Relaxed structures: In3GaNAs3

In In3GaNAs3 at 4 GPa, every N atom was replaced by P or Sb. Each began in the structure of In3GaNAs3, and the atoms and the lattice relaxed at 4 GPa within its symmetry.

In3GaPAs3 (R3m), at 4 GPa, relaxed in r2SCAN (VASP):
{"group": "R3m", "cell": {"a": 4.122, "c": 40.696}, "sites": [["As", "3a", 0, 0, 0.0017], ["As", "3a", 0, 0, 0.2484], ["As", "3a", 0, 0, 0.4953], ["Ga", "3a", 0, 0, 0.4361], ["In", "3a", 0, 0, 0.185], ["In", "3a", 0, 0, 0.6917], ["In", "3a", 0, 0, 0.9383], ["P", "3a", 0, 0, 0.7536]]}

In3GaPAs3 (R3m), at 4 GPa, relaxed in PBEsol (VASP):
{"group": "R3m", "cell": {"a": 4.106, "c": 40.556}, "sites": [["As", "3a", 0, 0, 0.0018], ["As", "3a", 0, 0, 0.2484], ["As", "3a", 0, 0, 0.4951], ["Ga", "3a", 0, 0, 0.4358], ["In", "3a", 0, 0, 0.185], ["In", "3a", 0, 0, 0.6919], ["In", "3a", 0, 0, 0.9384], ["P", "3a", 0, 0, 0.7537]]}

In3GaSbAs3 (R3m), at 4 GPa, relaxed in r2SCAN (VASP):
{"group": "R3m", "cell": {"a": 4.239, "c": 41.479}, "sites": [["As", "3a", 0, 0, 0.0012], ["As", "3a", 0, 0, 0.501], ["As", "3a", 0, 0, 0.7511], ["Ga", "3a", 0, 0, 0.5591], ["In", "3a", 0, 0, 0.0637], ["In", "3a", 0, 0, 0.3136], ["In", "3a", 0, 0, 0.8136], ["Sb", "3a", 0, 0, 0.2467]]}

In3GaSbAs3 (R3m), at 4 GPa, relaxed in PBEsol (VASP):
{"group": "R3m", "cell": {"a": 4.225, "c": 41.306}, "sites": [["As", "3a", 0, 0, 0.0011], ["As", "3a", 0, 0, 0.501], ["As", "3a", 0, 0, 0.7511], ["Ga", "3a", 0, 0, 0.5592], ["In", "3a", 0, 0, 0.0637], ["In", "3a", 0, 0, 0.3136], ["In", "3a", 0, 0, 0.8136], ["Sb", "3a", 0, 0, 0.2468]]}
